Relaxed structures: Ba2ScFeO6

In Ba2ScFeO6, every Sc atom was replaced by La or Lu. Each began in the structure of Ba2ScFeO6, and the atoms and the lattice relaxed within its symmetry.

Ba2ScFeO6 (Fm-3m), spin-polarized, not the ground state, relaxed in AM05 (VASP):
{"group": "Fm-3m", "cell": {"a": 7.956}, "sites": [["Ba", "8c", 0.25, 0.25, 0.25], ["Fe", "4a", 0, 0, 0], ["O", "24e", 0, 0, 0.2358], ["Sc", "4b", 0, 0, 0.5]]}

Ba2ScFeO6 (Fm-3m), spin-polarized, not the ground state, relaxed in LAK (VASP):
{"group": "Fm-3m", "cell": {"a": 8.092}, "sites": [["Ba", "8c", 0.25, 0.25, 0.25], ["Fe", "4a", 0, 0, 0], ["O", "24e", 0, 0, 0.2359], ["Sc", "4b", 0, 0, 0.5]]}

Ba2ScFeO6 (Fm-3m), spin-polarized, not the ground state, relaxed in r2SCAN-L (VASP):
{"group": "Fm-3m", "cell": {"a": 8.005}, "sites": [["Ba", "8c", 0.25, 0.25, 0.25], ["Fe", "4a", 0, 0, 0], ["O", "24e", 0, 0, 0.236], ["Sc", "4b", 0, 0, 0.5]]}

Ba2ScFeO6 (Fm-3m), spin-polarized, not the ground state, relaxed in LC-ωPBE (our DFT code):
{"group": "Fm-3m", "cell": {"a": 7.933}, "sites": [["Ba", "8c", 0.25, 0.25, 0.25], ["Fe", "4a", 0, 0, 0], ["O", "24e", 0, 0, 0.2335], ["Sc", "4b", 0, 0, 0.5]]}

Ba2LaFeO6 (Fm-3m), spin-polarized, not the ground state, relaxed in LAK (VASP):
{"group": "Fm-3m", "cell": {"a": 8.485}, "sites": [["Ba", "8c", 0.25, 0.25, 0.25], ["Fe", "4a", 0, 0, 0], ["La", "4b", 0, 0, 0.5], ["O", "24e", 0, 0, 0.2229]]}

Ba2LaFeO6 (Fm-3m), spin-polarized, not the ground state, relaxed in LC-ωPBE (our DFT code):
{"group": "Fm-3m", "cell": {"a": 8.339}, "sites": [["Ba", "8c", 0.25, 0.25, 0.25], ["Fe", "4a", 0, 0, 0], ["La", "4b", 0, 0, 0.5], ["O", "24e", 0, 0, 0.2207]]}

Ba2LuFeO6 (Fm-3m), spin-polarized, not the ground state, relaxed in PBEsol (our DFT code):
{"group": "Fm-3m", "cell": {"a": 8.062}, "sites": [["Ba", "8c", 0.25, 0.25, 0.25], ["Fe", "4a", 0, 0, 0], ["Lu", "4b", 0, 0, 0.5], ["O", "24e", 0, 0, 0.2313]]}

Ba2LuFeO6 (Fm-3m), spin-polarized, not the ground state, relaxed in r2SCAN (our DFT code):
{"group": "Fm-3m", "cell": {"a": 8.117}, "sites": [["Ba", "8c", 0.25, 0.25, 0.25], ["Fe", "4a", 0, 0, 0], ["Lu", "4b", 0, 0, 0.5], ["O", "24e", 0, 0, 0.231]]}

Ba2LuFeO6 (Fm-3m), spin-polarized, not the ground state, relaxed in AM05 (VASP):
{"group": "Fm-3m", "cell": {"a": 8.087}, "sites": [["Ba", "8c", 0.25, 0.25, 0.25], ["Fe", "4a", 0, 0, 0], ["Lu", "4b", 0, 0, 0.5], ["O", "24e", 0, 0, 0.2314]]}

Ba2LuFeO6 (Fm-3m), spin-polarized, not the ground state, relaxed in LAK (VASP):
{"group": "Fm-3m", "cell": {"a": 8.222}, "sites": [["Ba", "8c", 0.25, 0.25, 0.25], ["Fe", "4a", 0, 0, 0], ["Lu", "4b", 0, 0, 0.5], ["O", "24e", 0, 0, 0.2315]]}

Ba2LuFeO6 (Fm-3m), spin-polarized, not the ground state, relaxed in r2SCAN-L (VASP):
{"group": "Fm-3m", "cell": {"a": 8.138}, "sites": [["Ba", "8c", 0.25, 0.25, 0.25], ["Fe", "4a", 0, 0, 0], ["Lu", "4b", 0, 0, 0.5], ["O", "24e", 0, 0, 0.2315]]}

Ba2LuFeO6 (Fm-3m), spin-polarized, not the ground state, relaxed in LC-ωPBE (our DFT code):
{"group": "Fm-3m", "cell": {"a": 8.077}, "sites": [["Ba", "8c", 0.25, 0.25, 0.25], ["Fe", "4a", 0, 0, 0], ["Lu", "4b", 0, 0, 0.5], ["O", "24e", 0, 0, 0.2285]]}

Ba2LaFeO6 (Fm-3m), held on the lattice of Ba2ScFeO6, spin-polarized, relaxed in HSE06 (our DFT code):
{"group": "Fm-3m", "cell": {"a": 7.971}, "sites": [["Ba", "8c", 0.25, 0.25, 0.25], ["Fe", "4a", 0, 0, 0], ["La", "4b", 0, 0, 0.5], ["O", "24e", 0, 0, 0.2233]]}

Ba2LaFeO6 (Fm-3m), held on the lattice of Ba2ScFeO6, spin-polarized, relaxed in PBEsol (our DFT code):
{"group": "Fm-3m", "cell": {"a": 7.933}, "sites": [["Ba", "8c", 0.25, 0.25, 0.25], ["Fe", "4a", 0, 0, 0], ["La", "4b", 0, 0, 0.5], ["O", "24e", 0, 0, 0.224]]}

Ba2LaFeO6 (Fm-3m), held on the lattice of Ba2ScFeO6, spin-polarized, relaxed in r2SCAN (our DFT code):
{"group": "Fm-3m", "cell": {"a": 7.992}, "sites": [["Ba", "8c", 0.25, 0.25, 0.25], ["Fe", "4a", 0, 0, 0], ["La", "4b", 0, 0, 0.5], ["O", "24e", 0, 0, 0.2234]]}

Ba2LaFeO6 (Fm-3m), held on the lattice of Ba2ScFeO6, spin-polarized, relaxed in LAK (VASP):
{"group": "Fm-3m", "cell": {"a": 8.092}, "sites": [["Ba", "8c", 0.25, 0.25, 0.25], ["Fe", "4a", 0, 0, 0], ["La", "4b", 0, 0, 0.5], ["O", "24e", 0, 0, 0.2241]]}

Ba2LaFeO6 (Fm-3m), held on the lattice of Ba2ScFeO6, spin-polarized, relaxed in r2SCAN-L (VASP):
{"group": "Fm-3m", "cell": {"a": 8.005}, "sites": [["Ba", "8c", 0.25, 0.25, 0.25], ["Fe", "4a", 0, 0, 0], ["La", "4b", 0, 0, 0.5], ["O", "24e", 0, 0, 0.2242]]}

Ba2LaFeO6 (Fm-3m), held on the lattice of Ba2ScFeO6, spin-polarized, relaxed in LC-ωPBE (our DFT code):
{"group": "Fm-3m", "cell": {"a": 7.933}, "sites": [["Ba", "8c", 0.25, 0.25, 0.25], ["Fe", "4a", 0, 0, 0], ["La", "4b", 0, 0, 0.5], ["O", "24e", 0, 0, 0.2223]]}
